Relaxed structures: MgTiAu4

Films of MgTiAu4 were cut with (110) or (101) faces. Each has the bulk's composition, and bare surfaces. The in-plane lattice was held at the bulk's, and all atoms relaxed.

MgTiAu4 (P4/mmm), relaxed in PBEsol:
{"group": "P4/mmm", "cell": {"a": 3.394, "c": 8.737}, "sites": [["Au", "2g", 0, 0, 0.3418], ["Au", "2h", 0.5, 0.5, 0.1648], ["Mg", "1a", 0, 0, 0], ["Ti", "1d", 0.5, 0.5, 0.5]]}

The (110) surface of MgTiAu4 (P4/mmm), 9.6 Å film, relaxed in r2SCAN:
24
Lattice="8.7992 0 0 0 4.8341 0 0 0 20.2016" pbc="T T F"
Au 1.447 0 6.361
Au 7.352 0 6.361
Mg 0 2.417 6.415
Ti 4.4 0 6.554
Au 2.993 2.417 6.561
Au 5.806 2.417 6.561
Mg 0 0 8.799
Au 3.002 0 8.883
Au 5.797 0 8.883
Ti 4.4 2.417 8.873
Au 1.402 2.417 8.952
Au 7.397 2.417 8.952
Au 1.402 0 11.25
Au 7.397 0 11.25
Ti 4.4 0 11.328
Au 3.002 2.417 11.319
Au 5.797 2.417 11.319
Mg 0 2.417 11.402
Au 2.993 0 13.64
Au 5.806 0 13.64
Ti 4.4 2.417 13.648
Mg 0 0 13.786
Au 1.447 2.417 13.84
Au 7.352 2.417 13.84

The (110) surface of MgTiAu4 (P4/mmm), 9.6 Å film, relaxed in PBEsol:
24
Lattice="8.737 0 0 0 4.8001 0 0 0 20.2016" pbc="T T F"
Au 1.447 0 6.407
Au 7.29 0 6.407
Mg 0 2.4 6.431
Ti 4.369 0 6.539
Au 2.977 2.4 6.606
Au 5.76 2.4 6.606
Mg 0 0 8.807
Au 2.98 0 8.87
Au 5.757 0 8.87
Ti 4.369 2.4 8.906
Au 1.406 2.4 8.972
Au 7.331 2.4 8.972
Au 1.406 0 11.229
Au 7.331 0 11.229
Ti 4.369 0 11.295
Au 2.98 2.4 11.332
Au 5.757 2.4 11.332
Mg 0 2.4 11.395
Au 2.977 0 13.596
Au 5.76 0 13.596
Ti 4.369 2.4 13.663
Mg 0 0 13.77
Au 1.447 2.4 13.795
Au 7.29 2.4 13.795

The (101) surface of MgTiAu4 (P4/mmm), 12.7 Å film, relaxed in r2SCAN:
24
Lattice="9.4398 0 0 0 3.4182 0 0 0 24.656" pbc="T T F"
Au 5.068 0 6.459
Au 0.89 1.709 6.547
Mg 8.291 0 7.509
Ti 3.542 1.709 7.671
Au 6.329 1.709 8.455
Au 1.567 0 8.663
Au 4.218 0 9.701
Au 8.905 1.709 9.688
Mg 6.913 0 10.695
Ti 2.264 1.709 10.736
Au 0.332 0 11.821
Au 5.002 1.709 11.874
Au 2.913 0 12.835
Au 7.683 1.709 12.782
Ti 0.982 1.709 13.92
Mg 5.772 0 13.961
Au 8.467 0 14.955
Au 3.78 1.709 14.968
Au 1.678 0 15.993
Au 6.357 1.709 16.201
Ti 9.143 1.709 16.985
Mg 4.394 0 17.147
Au 2.356 1.709 18.109
Au 7.618 0 18.197

The (101) surface of MgTiAu4 (P4/mmm), 12.7 Å film, relaxed in PBEsol:
24
Lattice="9.3732 0 0 0 3.3942 0 0 0 24.656" pbc="T T F"
Au 5.093 0 6.541
Au 0.917 1.697 6.585
Mg 8.222 0 7.516
Ti 3.502 1.697 7.692
Au 6.275 1.697 8.513
Au 1.556 0 8.688
Au 4.193 0 9.712
Au 8.865 1.697 9.697
Mg 6.878 0 10.712
Ti 2.249 1.697 10.75
Au 0.324 0 11.824
Au 4.955 1.697 11.866
Au 2.898 0 12.832
Au 7.64 1.697 12.79
Mg 5.717 0 13.944
Ti 0.974 1.697 13.906
Au 8.403 0 14.944
Au 3.731 1.697 14.959
Au 1.666 0 15.968
Au 6.321 1.697 16.143
Ti 9.093 1.697 16.964
Mg 4.373 0 17.14
Au 7.502 0 18.115
Au 2.306 1.697 18.071
